Computed properties of CeHg3 (P63/mmc)

The starting structure is Materials Project mp-862668.

Method
We optimised the atoms and lattice with plane-wave PBEsol in our DFT code, keeping the symmetry. We then ran the hybrid HSE06 (our DFT code) on the result. For comparison we relaxed it with the machine-learned potential MACE-MPA-0.

Computing times, on virtual CPUs of a shared AMD EPYC server
Method | k-points | One run
PBEsol (our DFT code) | 7×7×8 | 46 s on 4 CPUs
r2SCAN (VASP) | 7×7×8 | not given
SCAN+rVV10 (VASP) | 7×7×8 | not given
r2SCAN (our DFT code) | 7×7×8 | 60 s on 4 CPUs
HSE06 (our DFT code) | 7×7×8 | 5.2 min on 16 CPUs
MACE-MPA-0 | n/a | under 1 s on 1 CPU
One run is the wall time to compute the 8-atom cell from scratch, at fixed geometry with those k-points, plus any analysis of its bands, orbitals and charges, which differs between methods.

HSE06 tends to make a metal's bands too wide and its moments too large, so a GGA is often nearer to measurement. Bulk CeHg3 was computed with parallel spins. At its relaxed geometry under PBEsol, the lower of two antiparallel starts ends within 15 meV per magnetic atom, so the true order is left open. The k-mesh alone can make changes of about 3% in the density of states, so its trend here is hardly resolved.

Structure
The crystal is hexagonal (P63/mmc). Its primitive cell in fractional coordinates:
a, b, c = 6.684, 6.684, 4.922 Å; α, β, γ = 90°, 90°, 120°
Ce 0.3333 0.6667 0.25
Ce 0.6667 0.3333 0.75
Hg 0.8372 0.6744 0.25
Hg 0.1628 0.3256 0.75
Hg 0.1628 0.8372 0.75
Hg 0.8372 0.1628 0.25
Hg 0.3256 0.1628 0.25
Hg 0.6744 0.8372 0.75

Properties
Property | Method and value
Formation energy (eV/atom) | PBEsol gives −0.370, MACE-MPA-0 gives −0.309
Spin moment per atom (μB) | PBEsol gives 0.20, HSE06 gives 0.28
Volume per atom (Å³) | PBEsol gives 23.81, MACE-MPA-0 gives 25.70
Bulk modulus (GPa) | MACE-MPA-0 gives 44

It has no band gap in PBEsol, and the states at the Fermi level are mainly Ce f. It has none in HSE06 either. r2SCAN-L in the program VASP has no result, as it failed a test of convergence. The hybrid HSE06 in the program VASP has no result, as it failed a test of convergence.

Stability
At 0 K, MACE-MPA-0 finds no imaginary vibration in a supercell of 64 atoms.